Relaxed structures: IrCuAl6

Hydrostatic pressure was applied to IrCuAl6. The atoms and the lattice relaxed at each pressure.

IrCuAl6 (P-6m2), at 2.5 GPa, relaxed in r2SCAN (VASP):
{"group": "P-6m2", "cell": {"a": 4.269, "c": 7.567}, "sites": [["Al", "1c", "1/3", "2/3", 0], ["Al", "1d", "1/3", "2/3", 0.5], ["Al", "2g", 0, 0, 0.1739], ["Al", "2i", "2/3", "1/3", 0.3292], ["Cu", "1b", 0, 0, 0.5], ["Ir", "1e", "2/3", "1/3", 0]]}

IrCuAl6 (P-6m2), at 5 GPa, relaxed in r2SCAN (VASP):
{"group": "P-6m2", "cell": {"a": 4.245, "c": 7.522}, "sites": [["Al", "1c", "1/3", "2/3", 0], ["Al", "1d", "1/3", "2/3", 0.5], ["Al", "2g", 0, 0, 0.1741], ["Al", "2i", "2/3", "1/3", 0.3294], ["Cu", "1b", 0, 0, 0.5], ["Ir", "1e", "2/3", "1/3", 0]]}

IrCuAl6 (P-6m2), at 5 GPa, relaxed in PBEsol (ABINIT):
{"group": "P-6m2", "cell": {"a": 4.254, "c": 7.515}, "sites": [["Al", "1c", "1/3", "2/3", 0], ["Al", "1d", "1/3", "2/3", 0.5], ["Al", "2g", 0, 0, 0.1747], ["Al", "2i", "2/3", "1/3", 0.3295], ["Cu", "1b", 0, 0, 0.5], ["Ir", "1e", "2/3", "1/3", 0]]}

IrCuAl6 (P-6m2), at 7.5 GPa, relaxed in r2SCAN (VASP):
{"group": "P-6m2", "cell": {"a": 4.223, "c": 7.481}, "sites": [["Al", "1c", "1/3", "2/3", 0], ["Al", "1d", "1/3", "2/3", 0.5], ["Al", "2g", 0, 0, 0.1743], ["Al", "2i", "2/3", "1/3", 0.3296], ["Cu", "1b", 0, 0, 0.5], ["Ir", "1e", "2/3", "1/3", 0]]}

IrCuAl6 (P-6m2), at 7.5 GPa, relaxed in PBEsol (ABINIT):
{"group": "P-6m2", "cell": {"a": 4.231, "c": 7.474}, "sites": [["Al", "1c", "1/3", "2/3", 0], ["Al", "1d", "1/3", "2/3", 0.5], ["Al", "2g", 0, 0, 0.1748], ["Al", "2i", "2/3", "1/3", 0.3297], ["Cu", "1b", 0, 0, 0.5], ["Ir", "1e", "2/3", "1/3", 0]]}
